Relaxed structures: Ag2I3

In Ag2I3 at 8 GPa, every Ag atom was replaced by Li, Na, Cu or Au. Each began in the structure of Ag2I3, and the atoms and the lattice relaxed at 8 GPa within its symmetry.

Li2I3 (R-3c), at 8 GPa, relaxed in PBE (GPAW):
{"group": "R-3c", "cell": {"a": 6.355, "c": 20.304}, "sites": [["I", "18e", 0, 0.3431, 0.75], ["Li", "12c", 0, 0, 0.1696]]}

Na2I3 (R-3c), at 8 GPa, relaxed in PBE (GPAW):
{"group": "R-3c", "cell": {"a": 6.558, "c": 22.634}, "sites": [["I", "18e", 0, 0.3666, 0.25], ["Na", "12c", 0, 0, 0.1754]]}

Cu2I3 (R-3c), at 8 GPa, relaxed in PBE (GPAW):
{"group": "R-3c", "cell": {"a": 6.693, "c": 18.558}, "sites": [["Cu", "12c", 0, 0, 0.1657], ["I", "18e", 0, 0.3328, 0.75]]}

Au2I3 (R-3c), at 8 GPa, relaxed in PBE (GPAW) (doubtful):
{"group": "R-3c", "cell": {"a": 6.944, "c": 19.708}, "sites": [["Au", "12c", 0, 0, 0.1761], ["I", "18e", 0, 0.3621, 0.25]]}
